Relaxed structures: BN

The crystal structure of BN was changed from zinc blende to rocksalt, wurtzite, NiAs type or WC type. The composition was held, and the atoms and the lattice relaxed within each structure's symmetry.

BN (F-43m), relaxed in revPBE+D3(BJ) (CP2K):
{"group": "F-43m", "cell": {"a": 3.594}, "sites": [["B", "4a", 0, 0, 0], ["N", "4d", 0.25, 0.25, 0.75]]}

BN (Fm-3m), unstable to distortion according to a learned potential, relaxed in PBEsol (VASP):
{"group": "Fm-3m", "cell": {"a": 3.484}, "sites": [["B", "4a", 0, 0, 0], ["N", "4b", 0, 0, 0.5]]}

BN (Fm-3m), unstable to distortion according to a learned potential, relaxed in r2SCAN+D3(BJ) (GPAW):
{"group": "Fm-3m", "cell": {"a": 3.482}, "sites": [["B", "4a", 0, 0, 0], ["N", "4b", 0, 0, 0.5]]}

BN (Fm-3m), unstable to distortion according to a learned potential, relaxed in revPBE+D3(BJ) (CP2K):
{"group": "Fm-3m", "cell": {"a": 3.468}, "sites": [["B", "4a", 0, 0, 0], ["N", "4b", 0, 0, 0.5]]}

BN (P63/mmc), unstable to distortion according to a learned potential, relaxed in PBEsol (VASP):
{"group": "P6_3/mmc", "cell": {"a": 2.484, "c": 4.004}, "sites": [["B", "2a", 0, 0, 0], ["N", "2c", "1/3", "2/3", 0.25]]}

BN (P63/mmc), unstable to distortion according to a learned potential, relaxed in PBE (Quantum ESPRESSO):
{"group": "P6_3/mmc", "cell": {"a": 2.501, "c": 4.022}, "sites": [["B", "2a", 0, 0, 0], ["N", "2c", "1/3", "2/3", 0.25]]}

BN (P63/mmc), unstable to distortion according to a learned potential, relaxed in r2SCAN+D3(BJ) (GPAW):
{"group": "P6_3/mmc", "cell": {"a": 2.484, "c": 3.99}, "sites": [["B", "2a", 0, 0, 0], ["N", "2c", "1/3", "2/3", 0.25]]}

BN (P63/mmc), unstable to distortion according to a learned potential, relaxed in revPBE+D3(BJ) (CP2K):
{"group": "P6_3/mmc", "cell": {"a": 2.475, "c": 3.985}, "sites": [["B", "2a", 0, 0, 0], ["N", "2c", "1/3", "2/3", 0.25]]}

BN (P-6m2), unstable to distortion according to a learned potential, relaxed in PBEsol (VASP):
{"group": "P-6m2", "cell": {"a": 2.455, "c": 2.221}, "sites": [["B", "1a", 0, 0, 0], ["N", "1d", "1/3", "2/3", 0.5]]}

BN (P-6m2), unstable to distortion according to a learned potential, relaxed in PBE (Quantum ESPRESSO):
{"group": "P-6m2", "cell": {"a": 2.476, "c": 2.232}, "sites": [["B", "1a", 0, 0, 0], ["N", "1d", "1/3", "2/3", 0.5]]}

BN (P-6m2), unstable to distortion according to a learned potential, relaxed in r2SCAN+D3(BJ) (GPAW):
{"group": "P-6m2", "cell": {"a": 2.463, "c": 2.216}, "sites": [["B", "1a", 0, 0, 0], ["N", "1d", "1/3", "2/3", 0.5]]}

BN (P-6m2), unstable to distortion according to a learned potential, relaxed in revPBE+D3(BJ) (CP2K):
{"group": "P-6m2", "cell": {"a": 2.447, "c": 2.213}, "sites": [["B", "1a", 0, 0, 0], ["N", "1d", "1/3", "2/3", 0.5]]}
